Relaxed structures: ZrTi3Si4

Biaxial strain was applied to ZrTi3Si4 in the (001) plane. Positive strain is tensile. Indices refer to the conventional cell of the ordered crystal (Cc). The atoms and the rest of the lattice relaxed, so that the only stress is the imposed one.

ZrTi3Si4 (Cc), relaxed in r2SCAN (GPAW):
{"group": "Cc", "cell": {"a": 7.35, "b": 13.312, "c": 6.274, "beta": 125.83}, "sites": [["Si", "4a", 0.0703, 0.3566, 0.1499], ["Si", "4a", 0.072, 0.1422, 0.6359], ["Si", "4a", 0.1753, 0.0993, 0.3559], ["Si", "4a", 0.1821, 0.4018, 0.8581], ["Ti", "4a", 0.3136, 0.2871, 0.6281], ["Ti", "4a", 0.4361, 0.4619, 0.3718], ["Ti", "4a", 0.4367, 0.0359, 0.8741], ["Zr", "4a", 0.3138, 0.2125, 0.1261]]}

ZrTi3Si4 (Cc), -0.75% biaxial strain in the (001) plane, relaxed in PBE (Quantum ESPRESSO):
{"group": "Cc", "cell": {"a": 7.317, "b": 13.246, "c": 6.29, "beta": 125.56}, "sites": [["Si", "4a", 0.3179, 0.402, 0.1423], ["Si", "4a", 0.3252, 0.099, 0.6448], ["Si", "4a", 0.4275, 0.1424, 0.3634], ["Si", "4a", 0.4298, 0.3563, 0.8499], ["Ti", "4a", 0.0628, 0.0365, 0.1251], ["Ti", "4a", 0.0638, 0.4613, 0.6278], ["Ti", "4a", 0.1868, 0.2877, 0.3724], ["Zr", "4a", 0.1863, 0.212, 0.8743]]}

ZrTi3Si4 (Cc), +0.75% biaxial strain in the (001) plane, relaxed in PBE (Quantum ESPRESSO):
{"group": "Cc", "cell": {"a": 7.428, "b": 13.446, "c": 6.291, "beta": 126.17}, "sites": [["Si", "4a", 0.0714, 0.3568, 0.1521], ["Si", "4a", 0.0726, 0.142, 0.6371], ["Si", "4a", 0.1745, 0.0996, 0.3543], ["Si", "4a", 0.1813, 0.4016, 0.8563], ["Ti", "4a", 0.3142, 0.2864, 0.6294], ["Ti", "4a", 0.4356, 0.4626, 0.3705], ["Ti", "4a", 0.4359, 0.0352, 0.8727], ["Zr", "4a", 0.3146, 0.2133, 0.1276]]}

ZrTi3Si4 (Cc), +1.5% biaxial strain in the (001) plane, relaxed in PBE (Quantum ESPRESSO):
{"group": "Cc", "cell": {"a": 7.483, "b": 13.546, "c": 6.292, "beta": 126.47}, "sites": [["Si", "4a", 0.3192, 0.4013, 0.1445], ["Si", "4a", 0.3257, 0.1, 0.6462], ["Si", "4a", 0.4274, 0.1418, 0.3627], ["Si", "4a", 0.4281, 0.357, 0.8469], ["Ti", "4a", 0.0647, 0.4633, 0.6303], ["Ti", "4a", 0.0647, 0.0345, 0.1282], ["Ti", "4a", 0.1853, 0.2857, 0.3698], ["Zr", "4a", 0.185, 0.214, 0.8715]]}

ZrTi3Si4 (Cc), +1.5% biaxial strain in the (001) plane, relaxed in r2SCAN (GPAW):
{"group": "Cc", "cell": {"a": 7.46, "b": 13.511, "c": 6.275, "beta": 126.45}, "sites": [["Si", "4a", 0.0714, 0.3572, 0.1519], ["Si", "4a", 0.072, 0.1418, 0.6363], ["Si", "4a", 0.175, 0.1, 0.355], ["Si", "4a", 0.1813, 0.4013, 0.8567], ["Ti", "4a", 0.3145, 0.2858, 0.6297], ["Ti", "4a", 0.4354, 0.0346, 0.8722], ["Ti", "4a", 0.4356, 0.4633, 0.3702], ["Zr", "4a", 0.3147, 0.2139, 0.128]]}

ZrTi3Si4 (Cc), +1.5% biaxial strain in the (001) plane, other dimensions held, relaxed in PBE (Quantum ESPRESSO):
{"group": "Cc", "cell": {"a": 7.483, "b": 13.546, "c": 6.323, "beta": 126.27}, "sites": [["Si", "4a", 0.3188, 0.4015, 0.1439], ["Si", "4a", 0.3255, 0.0997, 0.6457], ["Si", "4a", 0.4274, 0.142, 0.3629], ["Si", "4a", 0.4285, 0.3568, 0.8477], ["Ti", "4a", 0.0643, 0.0349, 0.1276], ["Ti", "4a", 0.0645, 0.4629, 0.6297], ["Ti", "4a", 0.1856, 0.2862, 0.3703], ["Zr", "4a", 0.1853, 0.2135, 0.8721]]}
